Relaxed structures: MgPd5Al4

In MgPd5Al4, every Pd atom was replaced by Ag or Pt. Each began in the structure of MgPd5Al4, and the atoms and the lattice relaxed within its symmetry.

MgPd5Al4 (P4/mmm), relaxed in PBEsol (VASP):
{"group": "P4/mmm", "cell": {"a": 3.048, "c": 15.543}, "sites": [["Al", "2g", 0, 0, 0.2061], ["Al", "2g", 0, 0, 0.4024], ["Mg", "1a", 0, 0, 0], ["Pd", "1d", 0.5, 0.5, 0.5], ["Pd", "2h", 0.5, 0.5, 0.1146], ["Pd", "2h", 0.5, 0.5, 0.3061]]}

MgPd5Al4 (P4/mmm), relaxed in r2SCAN-L (VASP):
{"group": "P4/mmm", "cell": {"a": 3.07, "c": 15.584}, "sites": [["Al", "2g", 0, 0, 0.2059], ["Al", "2g", 0, 0, 0.4023], ["Mg", "1a", 0, 0, 0], ["Pd", "1d", 0.5, 0.5, 0.5], ["Pd", "2h", 0.5, 0.5, 0.1137], ["Pd", "2h", 0.5, 0.5, 0.3059]]}

MgPd5Al4 (P4/mmm), relaxed in HSE06 (VASP):
{"group": "P4/mmm", "cell": {"a": 3.053, "c": 15.659}, "sites": [["Al", "2g", 0, 0, 0.2059], ["Al", "2g", 0, 0, 0.4022], ["Mg", "1a", 0, 0, 0], ["Pd", "1d", 0.5, 0.5, 0.5], ["Pd", "2h", 0.5, 0.5, 0.1146], ["Pd", "2h", 0.5, 0.5, 0.306]]}

MgAg5Al4 (P4/mmm), unstable to distortion according to a learned potential, relaxed in r2SCAN (VASP) (doubtful: it relaxed to a cell whose proportions differ from the given one's by over 8%):
{"group": "P4/mmm", "cell": {"a": 3.274, "c": 15.42}, "sites": [["Ag", "1d", 0.5, 0.5, 0.5], ["Ag", "2h", 0.5, 0.5, 0.1095], ["Ag", "2h", 0.5, 0.5, 0.3056], ["Al", "2g", 0, 0, 0.2045], ["Al", "2g", 0, 0, 0.4023], ["Mg", "1a", 0, 0, 0]]}

MgAg5Al4 (P4/mmm), unstable to distortion according to a learned potential, relaxed in r2SCAN-L (VASP):
{"group": "P4/mmm", "cell": {"a": 3.423, "c": 14.535}, "sites": [["Ag", "1d", 0.5, 0.5, 0.5], ["Ag", "2h", 0.5, 0.5, 0.1063], ["Ag", "2h", 0.5, 0.5, 0.3051], ["Al", "2g", 0, 0, 0.2042], ["Al", "2g", 0, 0, 0.4025], ["Mg", "1a", 0, 0, 0]]}

MgAg5Al4 (P4/mmm), unstable to distortion according to a learned potential, relaxed in LDA (SIESTA) (doubtful: it relaxed to a cell whose proportions differ from the given one's by over 8%):
{"group": "P4/mmm", "cell": {"a": 3.233, "c": 15.094}, "sites": [["Ag", "1d", 0.5, 0.5, 0.5], ["Ag", "2h", 0.5, 0.5, 0.1086], ["Ag", "2h", 0.5, 0.5, 0.3051], ["Al", "2g", 0, 0, 0.2039], ["Al", "2g", 0, 0, 0.402], ["Mg", "1a", 0, 0, 0]]}

MgPt5Al4 (P4/mmm), relaxed in r2SCAN (VASP):
{"group": "P4/mmm", "cell": {"a": 2.982, "c": 16.484}, "sites": [["Al", "2g", 0, 0, 0.206], ["Al", "2g", 0, 0, 0.4018], ["Mg", "1a", 0, 0, 0], ["Pt", "1d", 0.5, 0.5, 0.5], ["Pt", "2h", 0.5, 0.5, 0.1145], ["Pt", "2h", 0.5, 0.5, 0.3046]]}

MgPt5Al4 (P4/mmm), relaxed in r2SCAN-L (VASP):
{"group": "P4/mmm", "cell": {"a": 3.004, "c": 16.465}, "sites": [["Al", "2g", 0, 0, 0.2068], ["Al", "2g", 0, 0, 0.4023], ["Mg", "1a", 0, 0, 0], ["Pt", "1d", 0.5, 0.5, 0.5], ["Pt", "2h", 0.5, 0.5, 0.115], ["Pt", "2h", 0.5, 0.5, 0.3053]]}

MgPt5Al4 (P4/mmm), relaxed in HSE06 (VASP):
{"group": "P4/mmm", "cell": {"a": 3.03, "c": 16.015}, "sites": [["Al", "2g", 0, 0, 0.2058], ["Al", "2g", 0, 0, 0.4032], ["Mg", "1a", 0, 0, 0], ["Pt", "1d", 0.5, 0.5, 0.5], ["Pt", "2h", 0.5, 0.5, 0.1165], ["Pt", "2h", 0.5, 0.5, 0.3061]]}

MgPt5Al4 (P4/mmm), relaxed in LDA (SIESTA):
{"group": "P4/mmm", "cell": {"a": 2.987, "c": 16.011}, "sites": [["Al", "2g", 0, 0, 0.2051], ["Al", "2g", 0, 0, 0.4017], ["Mg", "1a", 0, 0, 0], ["Pt", "1d", 0.5, 0.5, 0.5], ["Pt", "2h", 0.5, 0.5, 0.1139], ["Pt", "2h", 0.5, 0.5, 0.3047]]}

MgAg5Al4 (P4/mmm), held on the lattice of MgPd5Al4, relaxed in PBEsol (VASP):
{"group": "P4/mmm", "cell": {"a": 3.048, "c": 15.543}, "sites": [["Ag", "1d", 0.5, 0.5, 0.5], ["Ag", "2h", 0.5, 0.5, 0.1057], ["Ag", "2h", 0.5, 0.5, 0.3024], ["Al", "2g", 0, 0, 0.2015], ["Al", "2g", 0, 0, 0.4006], ["Mg", "1a", 0, 0, 0]]}

MgAg5Al4 (P4/mmm), held on the lattice of MgPd5Al4, relaxed in r2SCAN (VASP):
{"group": "P4/mmm", "cell": {"a": 3.057, "c": 15.571}, "sites": [["Ag", "1d", 0.5, 0.5, 0.5], ["Ag", "2h", 0.5, 0.5, 0.1054], ["Ag", "2h", 0.5, 0.5, 0.3026], ["Al", "2g", 0, 0, 0.2015], ["Al", "2g", 0, 0, 0.4007], ["Mg", "1a", 0, 0, 0]]}

MgAg5Al4 (P4/mmm), held on the lattice of MgPd5Al4, relaxed in r2SCAN-L (VASP):
{"group": "P4/mmm", "cell": {"a": 3.07, "c": 15.582}, "sites": [["Ag", "1d", 0.5, 0.5, 0.5], ["Ag", "2h", 0.5, 0.5, 0.1046], ["Ag", "2h", 0.5, 0.5, 0.3021], ["Al", "2g", 0, 0, 0.201], ["Al", "2g", 0, 0, 0.4007], ["Mg", "1a", 0, 0, 0]]}

MgAg5Al4 (P4/mmm), held on the lattice of MgPd5Al4, relaxed in LDA (SIESTA):
{"group": "P4/mmm", "cell": {"a": 3.023, "c": 15.41}, "sites": [["Ag", "1d", 0.5, 0.5, 0.5], ["Ag", "2h", 0.5, 0.5, 0.1049], ["Ag", "2h", 0.5, 0.5, 0.3021], ["Al", "2g", 0, 0, 0.201], ["Al", "2g", 0, 0, 0.4004], ["Mg", "1a", 0, 0, 0]]}
